Relaxed structures: LiFePb2O6

One point defect at a time was put into LiFePb2O6: Fe vacancy; Li-on-Pb antisite (site 1 of 2). The perfect cell has 40 atoms. Its lattice was held, and the atoms relaxed.

A neutral Fe vacancy in LiFePb2O6 (R3), 40-atom cell, spin-polarized, relaxed in PBEsol:
{"group": "R3", "cell": {"a": 10.745, "c": 13.685}, "sites": [["Fe", "9b", 0.0056, 0.5003, 0.5222], ["Li", "3a", 0, 0, 0.984], ["Li", "9b", 0.0174, 0.5109, 0.0008], ["O", "9b", 0.0084, 0.317, 0.7896], ["O", "9b", 0.0197, 0.8243, 0.7871], ["O", "9b", 0.0297, 0.1917, 0.9433], ["O", "9b", 0.0327, 0.6921, 0.9385], ["O", "9b", 0.0365, 0.8468, 0.4379], ["O", "9b", 0.159, 0.4646, 0.9445], ["O", "9b", 0.1762, 0.0312, 0.6202], ["O", "9b", 0.1771, 0.1388, 0.1173], ["Pb", "3a", 0, 0, 0.228], ["Pb", "3a", 0, 0, 0.7107], ["Pb", "9b", 0.0001, 0.5057, 0.7401], ["Pb", "9b", 0.0195, 0.5084, 0.2269]]}

A neutral Li-on-Pb antisite (site 1 of 2) in LiFePb2O6 (R3), 40-atom cell, spin-polarized, relaxed in PBEsol:
{"group": "R3", "cell": {"a": 10.745, "c": 13.685}, "sites": [["Fe", "3a", 0, 0, 0.524], ["Fe", "9b", 0.1697, 0.827, 0.8555], ["Li", "3a", 0, 0, 0.0143], ["Li", "3a", 0, 0, 0.2307], ["Li", "9b", 0.0103, 0.5011, 0.9944], ["O", "9b", 0.0066, 0.8056, 0.785], ["O", "9b", 0.0116, 0.3088, 0.7851], ["O", "9b", 0.0337, 0.6804, 0.9377], ["O", "9b", 0.0344, 0.8752, 0.4529], ["O", "9b", 0.0418, 0.1891, 0.9407], ["O", "9b", 0.1464, 0.0173, 0.6091], ["O", "9b", 0.1608, 0.4652, 0.9396], ["O", "9b", 0.1826, 0.1437, 0.1103], ["Pb", "3a", 0, 0, 0.7417], ["Pb", "9b", 0.1665, 0.3371, 0.5643], ["Pb", "9b", 0.1666, 0.8285, 0.0718]]}
